Relaxed structures: Ti6AlSiC4

One point defect at a time was put into Ti6AlSiC4: C vacancy (site 2 of 2); Al vacancy; H interstitial. The perfect cell has 48 atoms. Its lattice was held, and the atoms relaxed.

Ti6AlSiC4 (P-6m2), relaxed in r2SCAN:
{"group": "P-6m2", "cell": {"a": 3.07, "c": 18.135}, "sites": [["Al", "1a", 0, 0, 0], ["C", "2h", "1/3", "2/3", 0.1849], ["C", "2i", "2/3", "1/3", 0.3269], ["Si", "1b", 0, 0, 0.5], ["Ti", "2g", 0, 0, 0.2566], ["Ti", "2h", "1/3", "2/3", 0.3877], ["Ti", "2i", "2/3", "1/3", 0.1255]]}

A neutral C vacancy (site 2 of 2) in Ti6AlSiC4 (P-6m2), 48-atom cell, relaxed in r2SCAN:
{"group": "P3m1", "cell": {"a": 6.139, "c": 18.135}, "sites": [["Al", "1c", "2/3", "1/3", 0.0004], ["Al", "3d", 0.1655, 0.3311, 0.0001], ["C", "1a", 0, 0, 0.3269], ["C", "1b", "1/3", "2/3", 0.1848], ["C", "1b", "1/3", "2/3", 0.8149], ["C", "3d", 0.0001, 0.5001, 0.3267], ["C", "3d", 0.0005, 0.5003, 0.6733], ["C", "3d", 0.3315, 0.1658, 0.8143], ["C", "3d", 0.3334, 0.1667, 0.1849], ["Si", "1c", "2/3", "1/3", 0.4984], ["Si", "3d", 0.1665, 0.3329, 0.5002], ["Ti", "1a", 0, 0, 0.1257], ["Ti", "1a", 0, 0, 0.8737], ["Ti", "1b", "1/3", "2/3", 0.3873], ["Ti", "1b", "1/3", "2/3", 0.6127], ["Ti", "1c", "2/3", "1/3", 0.2566], ["Ti", "1c", "2/3", "1/3", 0.7431], ["Ti", "3d", 0.1666, 0.3332, 0.2566], ["Ti", "3d", 0.1724, 0.3448, 0.7456], ["Ti", "3d", 0.3333, 0.1666, 0.3877], ["Ti", "3d", 0.3418, 0.1709, 0.6105], ["Ti", "3d", 0.5, 0, 0.1255], ["Ti", "3d", 0.5015, 0.0029, 0.8752]]}

A neutral C vacancy (site 2 of 2) in Ti6AlSiC4 (P-6m2), 48-atom cell, relaxed in PBEsol:
{"group": "P3m1", "cell": {"a": 6.096, "c": 18.019}, "sites": [["Al", "1c", "2/3", "1/3", 0.0005], ["Al", "3d", 0.1658, 0.3316, 0.0001], ["C", "1a", 0, 0, 0.3265], ["C", "1b", "1/3", "2/3", 0.1851], ["C", "1b", "1/3", "2/3", 0.8148], ["C", "3d", 0.0002, 0.5001, 0.3265], ["C", "3d", 0.0005, 0.5003, 0.6735], ["C", "3d", 0.3316, 0.1658, 0.814], ["C", "3d", 0.3333, 0.1667, 0.1852], ["Si", "1c", "2/3", "1/3", 0.4986], ["Si", "3d", 0.166, 0.332, 0.5002], ["Ti", "1a", 0, 0, 0.1259], ["Ti", "1a", 0, 0, 0.8736], ["Ti", "1b", "1/3", "2/3", 0.3872], ["Ti", "1b", "1/3", "2/3", 0.6126], ["Ti", "1c", "2/3", "1/3", 0.2566], ["Ti", "1c", "2/3", "1/3", 0.7431], ["Ti", "3d", 0.1666, 0.3332, 0.2566], ["Ti", "3d", 0.1721, 0.3442, 0.7455], ["Ti", "3d", 0.3332, 0.1666, 0.3875], ["Ti", "3d", 0.3411, 0.1705, 0.6109], ["Ti", "3d", 0.5, 0, 0.1258], ["Ti", "3d", 0.5014, 0.0028, 0.8749]]}

A neutral Al vacancy in Ti6AlSiC4 (P-6m2), 48-atom cell, relaxed in r2SCAN:
{"group": "P-6m2", "cell": {"a": 6.139, "c": 18.135}, "sites": [["Al", "3j", 0.1723, 0.3446, 0], ["C", "2g", 0, 0, 0.3261], ["C", "2h", "1/3", "2/3", 0.1843], ["C", "6n", 0.3339, 0.167, 0.1828], ["C", "6n", 0.5001, 0.0002, 0.3259], ["Si", "1f", "2/3", "1/3", 0.5], ["Si", "3k", 0.1674, 0.3348, 0.5], ["Ti", "2g", 0, 0, 0.1235], ["Ti", "2h", "1/3", "2/3", 0.3869], ["Ti", "2i", "2/3", "1/3", 0.2554], ["Ti", "6n", 0.005, 0.5025, 0.1252], ["Ti", "6n", 0.1661, 0.3321, 0.2559], ["Ti", "6n", 0.3334, 0.1667, 0.3869]]}

A neutral Al vacancy in Ti6AlSiC4 (P-6m2), 48-atom cell, relaxed in PBEsol:
{"group": "P-6m2", "cell": {"a": 6.096, "c": 18.019}, "sites": [["Al", "3j", 0.1681, 0.3362, 0], ["C", "2g", 0, 0, 0.3258], ["C", "2h", "1/3", "2/3", 0.1843], ["C", "6n", 0.334, 0.167, 0.1834], ["C", "6n", 0.5001, 0.0001, 0.3257], ["Si", "1f", "2/3", "1/3", 0.5], ["Si", "3k", 0.1671, 0.3342, 0.5], ["Ti", "2g", 0, 0, 0.1243], ["Ti", "2h", "1/3", "2/3", 0.3868], ["Ti", "2i", "2/3", "1/3", 0.2555], ["Ti", "6n", 0.003, 0.5015, 0.1252], ["Ti", "6n", 0.1663, 0.3325, 0.2558], ["Ti", "6n", 0.3333, 0.1667, 0.3868]]}

A neutral H interstitial in Ti6AlSiC4 (P-6m2), 48-atom cell, relaxed in r2SCAN:
{"group": "P3m1", "cell": {"a": 6.139, "c": 18.135}, "sites": [["Al", "1a", 0, 0, 0.9915], ["Al", "3d", 0.0004, 0.5002, 0.9998], ["C", "1b", "1/3", "2/3", 0.3274], ["C", "1b", "1/3", "2/3", 0.6726], ["C", "1c", "2/3", "1/3", 0.1865], ["C", "1c", "2/3", "1/3", 0.8139], ["C", "3d", 0.1667, 0.3334, 0.8146], ["C", "3d", 0.1671, 0.3342, 0.1856], ["C", "3d", 0.3331, 0.1665, 0.3274], ["C", "3d", 0.3332, 0.1666, 0.6727], ["H", "1a", 0, 0, 0.0849], ["Si", "1a", 0, 0, 0.5], ["Si", "3d", 0.5002, 0.0004, 0.5], ["Ti", "1a", 0, 0, 0.2575], ["Ti", "1a", 0, 0, 0.7429], ["Ti", "1b", "1/3", "2/3", 0.1255], ["Ti", "1b", "1/3", "2/3", 0.874], ["Ti", "1c", "2/3", "1/3", 0.3879], ["Ti", "1c", "2/3", "1/3", 0.612], ["Ti", "3d", 0, 0.5, 0.2569], ["Ti", "3d", 0.0003, 0.5002, 0.7428], ["Ti", "3d", 0.1666, 0.3333, 0.612], ["Ti", "3d", 0.1667, 0.3334, 0.388], ["Ti", "3d", 0.3349, 0.1675, 0.1264], ["Ti", "3d", 0.3353, 0.1677, 0.8736]]}

A neutral H interstitial in Ti6AlSiC4 (P-6m2), 48-atom cell, relaxed in PBEsol:
{"group": "P3m1", "cell": {"a": 6.096, "c": 18.019}, "sites": [["Al", "1a", 0, 0, 0.9912], ["Al", "3d", 0.0004, 0.5002, 0.9998], ["C", "1b", "1/3", "2/3", 0.327], ["C", "1b", "1/3", "2/3", 0.6729], ["C", "1c", "2/3", "1/3", 0.1868], ["C", "1c", "2/3", "1/3", 0.8136], ["C", "3d", 0.1667, 0.3334, 0.8143], ["C", "3d", 0.1671, 0.3342, 0.1858], ["C", "3d", 0.3331, 0.1665, 0.327], ["C", "3d", 0.3332, 0.1666, 0.673], ["H", "1a", 0, 0, 0.0862], ["Si", "1a", 0, 0, 0.5], ["Si", "3d", 0.5002, 0.0004, 0.5], ["Ti", "1a", 0, 0, 0.2573], ["Ti", "1a", 0, 0, 0.743], ["Ti", "1b", "1/3", "2/3", 0.1256], ["Ti", "1b", "1/3", "2/3", 0.8738], ["Ti", "1c", "2/3", "1/3", 0.3877], ["Ti", "1c", "2/3", "1/3", 0.6122], ["Ti", "3d", 0, 0.5, 0.2569], ["Ti", "3d", 0.0003, 0.5002, 0.7428], ["Ti", "3d", 0.1666, 0.3333, 0.6121], ["Ti", "3d", 0.1667, 0.3334, 0.3878], ["Ti", "3d", 0.335, 0.1675, 0.1265], ["Ti", "3d", 0.3354, 0.1677, 0.8735]]}
